Relaxed structures: MgScPt

The outermost plane of Sc on both faces of a (001) film of MgScPt was replaced by Ti, Sr or Hf. The film has 12 atoms in its cell. They relaxed, at the in-plane lattice that an earlier step gave it.

A (001) film of MgScPt, about 8 Å thick (on the ordered crystal's own axes), relaxed in PBEsol:
12
Lattice="6.6022 0 0 0 4.0921 0 0 0 19.9585" pbc="T T F"
Sc 3.215 3.069 6.65
Pt 4.745 1.023 7.097
Mg 0.881 1.023 7.285
Mg 5.708 3.069 8.47
Pt 1.753 3.069 8.873
Sc 3.505 1.023 9.36
Sc 0.204 1.023 10.598
Pt 5.054 3.069 11.085
Mg 2.407 3.069 11.489
Mg 4.182 1.023 12.673
Pt 1.444 1.023 12.862
Sc 6.516 3.069 13.308

A (001) film of MgScPt, about 8 Å thick (on the ordered crystal's own axes), relaxed in r2SCAN:
12
Lattice="6.6022 0 0 0 4.0921 0 0 0 19.9585" pbc="T T F"
Sc 3.218 3.069 6.609
Pt 4.761 1.023 7.075
Mg 0.875 1.023 7.28
Mg 5.707 3.069 8.464
Pt 1.744 3.069 8.86
Sc 3.5 1.023 9.347
Sc 0.199 1.023 10.612
Pt 5.046 3.069 11.098
Mg 2.406 3.069 11.495
Mg 4.177 1.023 12.679
Pt 1.46 1.023 12.884
Sc 6.519 3.069 13.349

A (001) film of MgScPt, about 8 Å thick (on the ordered crystal's own axes), with Ti for the outermost Sc, relaxed in PBEsol:
12
Lattice="6.6022 0 0 0 4.0921 0 0 0 19.6575" pbc="T T F"
Ti 3.204 3.069 6.779
Pt 4.61 1.023 6.953
Mg 0.927 1.023 7.07
Mg 5.748 3.069 8.233
Pt 1.762 3.069 8.788
Sc 3.557 1.023 9.292
Sc 0.256 1.023 10.366
Pt 5.063 3.069 10.87
Mg 2.447 3.069 11.424
Mg 4.228 1.023 12.588
Pt 1.309 1.023 12.704
Ti 6.505 3.069 12.879

A (001) film of MgScPt, about 8 Å thick (on the ordered crystal's own axes), with Ti for the outermost Sc, relaxed in r2SCAN:
12
Lattice="6.6022 0 0 0 4.0921 0 0 0 19.6575" pbc="T T F"
Ti 3.205 3.069 6.742
Pt 4.622 1.023 6.931
Mg 0.914 1.023 7.054
Mg 5.75 3.069 8.225
Pt 1.76 3.069 8.772
Sc 3.555 1.023 9.281
Sc 0.254 1.023 10.376
Pt 5.061 3.069 10.886
Mg 2.449 3.069 11.433
Mg 4.215 1.023 12.604
Pt 1.321 1.023 12.726
Ti 6.506 3.069 12.915

A (001) film of MgScPt, about 8 Å thick (on the ordered crystal's own axes), with Hf for the outermost Sc, relaxed in PBEsol:
12
Lattice="6.6022 0 0 0 4.0921 0 0 0 19.6575" pbc="T T F"
Hf 3.191 3.069 6.591
Pt 4.717 1.023 6.927
Mg 0.856 1.023 7.053
Mg 5.743 3.069 8.298
Pt 1.765 3.069 8.735
Sc 3.534 1.023 9.255
Sc 0.233 1.023 10.403
Pt 5.066 3.069 10.922
Mg 2.442 3.069 11.359
Mg 4.157 1.023 12.604
Pt 1.416 1.023 12.73
Hf 6.492 3.069 13.067

A (001) film of MgScPt, about 8 Å thick (on the ordered crystal's own axes), with Hf for the outermost Sc, relaxed in r2SCAN:
12
Lattice="6.6022 0 0 0 4.0921 0 0 0 19.6575" pbc="T T F"
Hf 3.191 3.069 6.554
Pt 4.726 1.023 6.904
Mg 0.85 1.023 7.033
Mg 5.744 3.069 8.291
Pt 1.763 3.069 8.716
Sc 3.533 1.023 9.246
Sc 0.232 1.023 10.411
Pt 5.064 3.069 10.942
Mg 2.442 3.069 11.367
Mg 4.151 1.023 12.624
Pt 1.425 1.023 12.754
Hf 6.492 3.069 13.104
